Relaxed structures: Rb3KS2

In Rb3KS2, a fraction x of the Rb atoms was replaced by Cs. Every composition used one cell of 6 atoms with 3 of these sites, and the atoms and the lattice relaxed.

Rb3KS2 (P-4m2), relaxed in BLYP (our DFT code):
{"group": "P-4m2", "cell": {"a": 5.575, "c": 7.884}, "sites": [["K", "1d", 0, 0, 0.5], ["Rb", "1a", 0, 0, 0], ["Rb", "1b", 0.5, 0.5, 0], ["Rb", "1c", 0.5, 0.5, 0.5], ["S", "2g", 0, 0.5, 0.2559]]}

Rb3KS2 (P-4m2), relaxed in SCAN+rVV10 (VASP):
{"group": "P-4m2", "cell": {"a": 5.391, "c": 7.63}, "sites": [["K", "1d", 0, 0, 0.5], ["Rb", "1a", 0, 0, 0], ["Rb", "1b", 0.5, 0.5, 0], ["Rb", "1c", 0.5, 0.5, 0.5], ["S", "2g", 0, 0.5, 0.2558]]}

CsRb2KS2 (P-4m2), relaxed in PBEsol (VASP):
{"group": "P-4m2", "cell": {"a": 5.441, "c": 7.697}, "sites": [["Cs", "1a", 0, 0, 0], ["K", "1d", 0, 0, 0.5], ["Rb", "1b", 0.5, 0.5, 0], ["Rb", "1c", 0.5, 0.5, 0.5], ["S", "2g", 0, 0.5, 0.2623]]}

CsRb2KS2 (P-4m2), relaxed in BLYP (our DFT code):
{"group": "P-4m2", "cell": {"a": 5.661, "c": 8.005}, "sites": [["Cs", "1a", 0, 0, 0], ["K", "1d", 0, 0, 0.5], ["Rb", "1b", 0.5, 0.5, 0], ["Rb", "1c", 0.5, 0.5, 0.5], ["S", "2g", 0, 0.5, 0.2633]]}

CsRb2KS2 (P-4m2), relaxed in SCAN+rVV10 (VASP):
{"group": "P-4m2", "cell": {"a": 5.472, "c": 7.718}, "sites": [["Cs", "1a", 0, 0, 0], ["K", "1d", 0, 0, 0.5], ["Rb", "1b", 0.5, 0.5, 0], ["Rb", "1c", 0.5, 0.5, 0.5], ["S", "2g", 0, 0.5, 0.2649]]}

Cs2RbKS2 (P-4m2), relaxed in PBEsol (VASP):
{"group": "P-4m2", "cell": {"a": 5.519, "c": 7.803}, "sites": [["Cs", "1a", 0, 0, 0], ["Cs", "1c", 0.5, 0.5, 0.5], ["K", "1d", 0, 0, 0.5], ["Rb", "1b", 0.5, 0.5, 0], ["S", "2g", 0, 0.5, 0.2542]]}

Cs2RbKS2 (P-4m2), relaxed in SCAN+rVV10 (VASP):
{"group": "P-4m2", "cell": {"a": 5.544, "c": 7.869}, "sites": [["Cs", "1a", 0, 0, 0], ["Cs", "1c", 0.5, 0.5, 0.5], ["K", "1d", 0, 0, 0.5], ["Rb", "1b", 0.5, 0.5, 0], ["S", "2g", 0, 0.5, 0.2546]]}

Cs3KS2 (P-4m2), relaxed in SCAN+rVV10 (VASP):
{"group": "P-4m2", "cell": {"a": 5.613, "c": 7.943}, "sites": [["Cs", "1a", 0, 0, 0], ["Cs", "1b", 0.5, 0.5, 0], ["Cs", "1c", 0.5, 0.5, 0.5], ["K", "1d", 0, 0, 0.5], ["S", "2g", 0, 0.5, 0.2598]]}
